CsTlZn2Sb2 (P-3m1)

The starting structure is a calculated one from the Alexandria database (agm004745236).

VASP relaxed the cell in PBEsol, with PBE PAW potentials (Zn, Sb, Cs_sv, Tl_d), a 450 eV cutoff, Gaussian smearing of 0.1 eV. That geometry also served for the hybrid HSE06 (VASP). A copy was also relaxed with the machine-learned potential MACE-MPA-0 and r2SCAN (VASP).

Computing times, on virtual CPUs of a shared Intel Xeon server
Method | k-points | One run
PBEsol (VASP) | 9×9×4 | not given
r2SCAN (VASP) | 9×9×4 | not given
TASK (GPAW) | 9×9×4 | 4.8 min on 4 CPUs
TASK (VASP) | 9×9×4 | not given
N12-SX (VASP) | 5×5×2 | not given
HSE06 (VASP) | 5×5×2 | not given
MACE-MPA-0 | n/a | under 1 s on 1 CPU
One run is the wall time to compute the 6-atom cell from scratch, at fixed geometry with those k-points, plus any analysis of its bands, orbitals and charges, which differs between methods.

Spin-orbit coupling is left out of the properties listed below, though the crystal holds Sb and Tl.

The crystal is trigonal (P-3m1). Its primitive cell in fractional coordinates:
a, b, c = 4.523, 4.523, 10.635 Å; α, β, γ = 90°, 90°, 120°
Zn 0.3333 0.6667 0.2913
Zn 0.6667 0.3333 0.7087
Sb 0.3333 0.6667 0.724
Sb 0.6667 0.3333 0.2759
Cs 0 0 0
Tl 0 0 0.5

At 0 K, PBEsol finds no imaginary vibration at the zone centre.

Band gap (eV): PBEsol gives 0.17, HSE06 gives 0.53, r2SCAN gives 0.69
Formation energy (eV/atom): PBEsol gives −0.173, MACE-MPA-0 gives −0.216, r2SCAN gives −0.289
Volume per atom (Å³): PBEsol gives 31.40, MACE-MPA-0 gives 33.98, r2SCAN gives 32.93
Bulk modulus (GPa): MACE-MPA-0 gives 26
Harmonic-mean electron mass (m_e): r2SCAN gives 0.244
Harmonic-mean hole mass (m_e): r2SCAN gives 0.38
Highest TO phonon at Γ (cm⁻¹): PBEsol gives 203, MACE-MPA-0 gives 184

The PBEsol gap is so narrow that the bands may be crossed or inverted. TASK in the program VASP disagrees on the band gap, giving 1.05 eV. TASK in the program GPAW disagrees on the band gap, giving 1.03 eV.